Relaxed structures: SnGe5N8

A uniaxial stress strained SnGe5N8 along [1-100]. Positive strain is tensile. Indices refer to the conventional cell of the ordered crystal (R-3m). On the cubic axes of the simpler crystal in which Ge and Sn aren't told apart, [1-100] is of the type <211>. The atoms and the rest of the lattice relaxed, so that the only stress is the imposed one.

SnGe5N8 (R-3m), -1% uniaxial strain along [1-100], relaxed in PBE (VASP):
{"group": "C2/m", "cell": {"a": 10.232, "b": 5.985, "c": 6.003, "beta": 124.88}, "sites": [["Ge", "2b", 0, 0.5, 0], ["Ge", "4e", 0.25, 0.25, 0], ["Ge", "4i", 0.1215, 0, 0.3656], ["N", "4i", 0.243, 0.5, 0.2279], ["N", "4i", 0.2482, 0, 0.2266], ["N", "8j", 0.0103, 0.2601, 0.7714], ["Sn", "2d", 0, 0.5, 0.5]]}

SnGe5N8 (R-3m), +1% uniaxial strain along [1-100], relaxed in PBE (VASP):
{"group": "C2/m", "cell": {"a": 10.439, "b": 5.95, "c": 6.007, "beta": 125.13}, "sites": [["Ge", "2b", 0, 0.5, 0], ["Ge", "4e", 0.25, 0.25, 0], ["Ge", "4i", 0.1221, 0, 0.365], ["N", "4i", 0.2423, 0.5, 0.2278], ["N", "4i", 0.2499, 0.5, 0.7708], ["N", "8j", 0.0108, 0.2593, 0.7726], ["Sn", "2d", 0, 0.5, 0.5]]}

SnGe5N8 (R-3m), +2% uniaxial strain along [1-100], relaxed in PBE (VASP):
{"group": "C2/m", "cell": {"a": 10.456, "b": 5.935, "c": 6.009, "beta": 124.58}, "sites": [["Ge", "2b", 0, 0.5, 0], ["Ge", "4f", 0.25, 0.25, 0.5], ["Ge", "4i", 0.1223, 0, 0.8799], ["N", "4i", 0.2421, 0.5, 0.2564], ["N", "4i", 0.2491, 0.5, 0.7283], ["N", "8j", 0.0109, 0.259, 0.2487], ["Sn", "2d", 0, 0.5, 0.5]]}

SnGe5N8 (R-3m), +2% uniaxial strain along [1-100], other dimensions held, relaxed in PBE (VASP):
{"group": "C2/m", "cell": {"a": 10.446, "b": 5.967, "c": 6.045, "beta": 124.8}, "sites": [["Ge", "2b", 0, 0.5, 0], ["Ge", "4f", 0.25, 0.25, 0.5], ["Ge", "4i", 0.1222, 0, 0.8798], ["N", "4i", 0.2422, 0.5, 0.2571], ["N", "4i", 0.2497, 0.5, 0.7283], ["N", "8j", 0.0106, 0.2597, 0.2486], ["Sn", "2d", 0, 0.5, 0.5]]}
